Relaxed structures: MoTe2

In a sheet of MoTe2, every Te atom was replaced by S or Se. Each began in the structure of MoTe2, and the atoms and the in-plane lattice relaxed within its symmetry.

A sheet of MoTe2, relaxed in WC (Quantum ESPRESSO):
6
Lattice="3.4047 0 0 0 6.3199 0 0 0 17.1221" pbc="T T F"
Te 2.554 0.494 6.486
Te 0.851 3.594 7.075
Mo 0.851 1.145 8.471
Mo 2.554 5.175 8.651
Te 2.554 2.726 10.047
Te 0.851 5.825 10.636

A sheet of MoSe2, relaxed in WC (Quantum ESPRESSO):
6
Lattice="3.2365 0 0 0 5.9011 0 0 0 16.8447" pbc="T T F"
Se 2.427 0.487 6.557
Se 0.809 3.389 7.021
Mo 0.809 1.128 8.344
Mo 2.427 4.773 8.5
Se 2.427 2.512 9.824
Se 0.809 5.415 10.287
